Relaxed structures: CrNbS2Se2

A uniaxial stress strained CrNbS2Se2 along [010]. Positive strain is tensile. Indices refer to the conventional cell of the ordered crystal (P2/m). The atoms and the rest of the lattice relaxed, so that the only stress is the imposed one.

CrNbS2Se2 (P2/m), -2.4% uniaxial strain along [010], spin-polarized, relaxed in rev-vdW-DF2 (VASP):
{"group": "P2/m", "cell": {"a": 5.802, "b": 3.317, "c": 6.016, "beta": 90.4}, "sites": [["Cr", "1a", 0, 0, 0], ["Nb", "1e", 0.5, 0.5, 0], ["S", "2n", 0.1582, 0.5, 0.2346], ["Se", "2m", 0.3177, 0, 0.7184]]}

CrNbS2Se2 (P2/m), -1.2% uniaxial strain along [010], spin-polarized, relaxed in rev-vdW-DF2 (VASP):
{"group": "P2/m", "cell": {"a": 5.795, "b": 3.358, "c": 5.986, "beta": 90.72}, "sites": [["Cr", "1a", 0, 0, 0], ["Nb", "1e", 0.5, 0.5, 0], ["S", "2n", 0.1586, 0.5, 0.2345], ["Se", "2m", 0.3175, 0, 0.7186]]}

CrNbS2Se2 (P2/m), +1.2% uniaxial strain along [010], spin-polarized, relaxed in rev-vdW-DF2 (VASP):
{"group": "P2/m", "cell": {"a": 5.787, "b": 3.44, "c": 5.931, "beta": 91.35}, "sites": [["Cr", "1a", 0, 0, 0], ["Nb", "1e", 0.5, 0.5, 0], ["S", "2n", 0.1595, 0.5, 0.234], ["Se", "2m", 0.3173, 0, 0.7189]]}

CrNbS2Se2 (P2/m), +2.4% uniaxial strain along [010], spin-polarized, relaxed in rev-vdW-DF2 (VASP):
{"group": "P2/m", "cell": {"a": 5.784, "b": 3.48, "c": 5.902, "beta": 91.65}, "sites": [["Cr", "1a", 0, 0, 0], ["Nb", "1e", 0.5, 0.5, 0], ["S", "2n", 0.1599, 0.5, 0.2338], ["Se", "2m", 0.3174, 0, 0.719]]}

CrNbS2Se2 (P2/m), +2.4% uniaxial strain along [010], other dimensions held, spin-polarized, relaxed in rev-vdW-DF2 (VASP):
{"group": "P2/m", "cell": {"a": 5.791, "b": 3.48, "c": 5.958, "beta": 91.04}, "sites": [["Cr", "1a", 0, 0, 0], ["Nb", "1e", 0.5, 0.5, 0], ["S", "2n", 0.1578, 0.5, 0.2319], ["Se", "2m", 0.32, 0, 0.7216]]}
